Crystal record: In4BP4As (Imm2)

This crystal was derived from In4GaP4As (Imm2; itself made from InP by substitution) by replacing Ga by B.

Structure relaxed by PBE in the program VASP. Relaxed separately: the machine-learned potential MACE-MPA-0 and SCAN (VASP).

Computing times, on virtual CPUs of a shared server
Method | k-points | One run
PBE (VASP) | 6×6×6 | 2.1 min on 4 CPUs
SCAN (VASP) | 6×6×6 | 2.9 min on 16 CPUs
MACE-MPA-0 | n/a | under 1 s on 1 CPU
One run is the wall time to compute the 10-atom cell from scratch, at fixed geometry with those k-points, plus any analysis of its bands, orbitals and charges, which differs between methods.

A machine-learned potential finds that this structure, once disturbed, distorts and gains at least 66 meV per atom. The formation energy's elemental references include orthorhombic P.

The crystal is orthorhombic (Imm2). Its primitive cell in POSCAR format:
In4BP4As
1.0
0 -3.9965 0
-3.9953 0 0
1.9976 -1.9983 -14.7722
P B As In
4 1 1 4
Direct
0.8417 0.6583 0.3167
0.235 0.265 0.53
0.668 0.832 0.664
0.4478 0.0522 0.1044
0.2015 0.7985 0.5969
0.0576 0.4424 0.8848
0.0009 0.9991 0.9983
0.3946 0.6054 0.2107
0.7887 0.2113 0.4226
0.6142 0.3858 0.7716

Property | Method and value
Band gap (eV) | PBE gives 0.00, SCAN gives 0.29
Formation energy (eV/atom) | PBE gives −0.002, MACE-MPA-0 gives −0.027, SCAN gives −0.085
Volume per atom (Å³) | PBE gives 23.59, MACE-MPA-0 gives 23.80, SCAN gives 22.84
Bulk modulus (GPa) | MACE-MPA-0 gives 73

It has no band gap in PBE.

At 0 K, local-orbital LDA in the program CP2K finds no imaginary vibration at the zone centre.